Relaxed structures: HfZr5C5

One point defect at a time was put into HfZr5C5: C vacancy (site 2 of 3); Zr vacancy (site 1 of 3). The perfect cell has 33 atoms. Its lattice was held, and the atoms relaxed.

HfZr5C5 (P-1), relaxed in r2SCAN:
{"group": "P-1", "cell": {"a": 4.697, "b": 5.749, "c": 6.662, "alpha": 73.17, "beta": 90.0, "gamma": 65.89}, "sites": [["C", "1d", 0.5, 0, 0], ["C", "2i", 0.1658, 0.6681, 0.3344], ["C", "2i", 0.167, 0.6661, 0.833], ["Hf", "1a", 0, 0, 0], ["Zr", "1b", 0, 0, 0.5], ["Zr", "2i", 0.325, 0.3498, 0.6719], ["Zr", "2i", 0.3303, 0.3397, 0.155]]}

HfZr5C5 (P-1), relaxed in PBEsol:
{"group": "P-1", "cell": {"a": 4.655, "b": 5.699, "c": 6.604, "alpha": 106.84, "beta": 90.0, "gamma": 114.1}, "sites": [["C", "1d", 0.5, 0, 0], ["C", "2i", 0.1661, 0.3324, 0.3342], ["C", "2i", 0.167, 0.3339, 0.833], ["Hf", "1a", 0, 0, 0], ["Zr", "1b", 0, 0, 0.5], ["Zr", "2i", 0.3256, 0.6514, 0.6716], ["Zr", "2i", 0.3304, 0.6606, 0.156]]}

A neutral C vacancy (site 2 of 3) in HfZr5C5 (P-1), 33-atom cell, relaxed in r2SCAN:
32
Lattice="-3.1362 -2.3483 -6.3171 2.1118 4.6966 -6.3183 5.248 -7.0448 -0.0011" pbc="T T T"
Zr 2.124 -2.372 -11.662
Zr 0.109 -0.104 -10.559
Zr 3.147 0.019 -9.476
Zr 3.097 -4.704 -9.424
C 1.064 0.02 -8.451
C 1.095 -4.699 -8.437
Zr 0.967 -2.355 -8.393
Zr 0.992 2.339 -8.322
C 4.204 -4.696 -7.382
C -1.033 -2.352 -7.363
C 4.206 0 -7.378
Zr 4.22 -2.355 -7.314
Zr -1.02 0 -7.291
C 2.123 -7.06 -6.299
Hf 2.12 -4.699 -6.317
C 2.091 -2.346 -6.317
Hf 2.118 -0.003 -6.33
C 2.108 2.36 -6.333
Zr 0.089 -2.345 -5.364
C -0.001 -4.681 -5.259
Zr 5.263 -4.676 -5.331
C 0.003 -0.015 -5.255
C 5.282 -2.344 -5.243
Zr 3.247 -2.349 -4.253
Zr 3.247 -6.942 -4.237
C 3.164 -4.714 -4.21
C 3.166 0.018 -4.213
Zr 1.04 -0.014 -3.178
C 4.221 -7.061 -2.105
Zr 4.092 -4.681 -2.068
Zr 2.119 -2.341 -0.966
Hf 5.205 -7.038 -0.088

A neutral C vacancy (site 2 of 3) in HfZr5C5 (P-1), 33-atom cell, relaxed in PBEsol:
32
Lattice="-3.1082 -2.3276 -6.2615 2.0942 4.6552 -6.2632 5.2024 -6.9828 -0.0018" pbc="T T T"
Zr 2.104 -2.35 -11.555
Zr 0.103 -0.097 -10.467
Zr 3.124 0.016 -9.394
Zr 3.075 -4.662 -9.347
C 1.083 -4.657 -8.363
C 1.053 0.019 -8.377
Zr 0.969 -2.335 -8.321
Zr 0.992 2.319 -8.255
C 4.171 -4.654 -7.319
C -1.023 -2.331 -7.298
Zr 4.185 -2.333 -7.253
C 4.171 -0.001 -7.314
Zr -1.01 0 -7.233
Hf 2.1 -4.657 -6.263
C 2.073 -2.326 -6.261
Hf 2.099 -0.003 -6.275
C 2.089 2.338 -6.277
C 2.104 -6.996 -6.245
Zr 5.215 -4.635 -5.281
Zr 0.082 -2.325 -5.311
C -0.001 -4.639 -5.212
C 5.237 -2.324 -5.198
C 0.003 -0.016 -5.208
Zr 3.213 -6.885 -4.199
C 3.138 -4.674 -4.175
Zr 3.212 -2.328 -4.213
C 3.14 0.02 -4.177
Zr 1.035 -0.01 -3.148
C 4.182 -6.999 -2.089
Zr 4.066 -4.641 -2.053
Zr 2.099 -2.321 -0.966
Hf 5.165 -6.976 -0.081

A neutral Zr vacancy (site 1 of 3) in HfZr5C5 (P-1), 33-atom cell, relaxed in r2SCAN:
{"group": "P-1", "cell": {"a": 7.433, "b": 8.151, "c": 8.785, "alpha": 107.89, "beta": 90.08, "gamma": 111.56}, "sites": [["C", "1e", 0.5, 0.5, 0], ["C", "2i", 0.0517, 0.3894, 0.1131], ["C", "2i", 0.1103, 0.2775, 0.7215], ["C", "2i", 0.1708, 0.1655, 0.3314], ["C", "2i", 0.2072, 0.0613, 0.9414], ["C", "2i", 0.2767, 0.9423, 0.5577], ["C", "2i", 0.3804, 0.7061, 0.765], ["C", "2i", 0.4436, 0.6126, 0.389], ["Hf", "1b", 0, 0, 0.5], ["Hf", "2i", 0.3347, 0.3315, 0.1657], ["Zr", "2i", 0.0557, 0.8934, 0.1101], ["Zr", "2i", 0.1257, 0.7965, 0.7391], ["Zr", "2i", 0.1653, 0.6638, 0.3349], ["Zr", "2i", 0.2174, 0.546, 0.9322], ["Zr", "2i", 0.2845, 0.4372, 0.5542], ["Zr", "2i", 0.3814, 0.2235, 0.7819], ["Zr", "2i", 0.454, 0.124, 0.397]]}

A neutral Zr vacancy (site 1 of 3) in HfZr5C5 (P-1), 33-atom cell, relaxed in PBEsol:
{"group": "P-1", "cell": {"a": 7.368, "b": 8.08, "c": 8.708, "alpha": 107.88, "beta": 90.08, "gamma": 111.56}, "sites": [["C", "1e", 0.5, 0.5, 0], ["C", "2i", 0.0522, 0.3891, 0.1124], ["C", "2i", 0.1104, 0.2775, 0.7219], ["C", "2i", 0.17, 0.1662, 0.3319], ["C", "2i", 0.2079, 0.0608, 0.9421], ["C", "2i", 0.2773, 0.943, 0.5573], ["C", "2i", 0.3809, 0.7078, 0.7662], ["C", "2i", 0.4433, 0.6126, 0.389], ["Hf", "1b", 0, 0, 0.5], ["Hf", "2i", 0.3345, 0.3318, 0.1659], ["Zr", "2i", 0.0555, 0.8928, 0.1102], ["Zr", "2i", 0.1245, 0.7957, 0.7383], ["Zr", "2i", 0.164, 0.6632, 0.3363], ["Zr", "2i", 0.2175, 0.5458, 0.9331], ["Zr", "2i", 0.2841, 0.4376, 0.5538], ["Zr", "2i", 0.3818, 0.2237, 0.7812], ["Zr", "2i", 0.4531, 0.1231, 0.397]]}
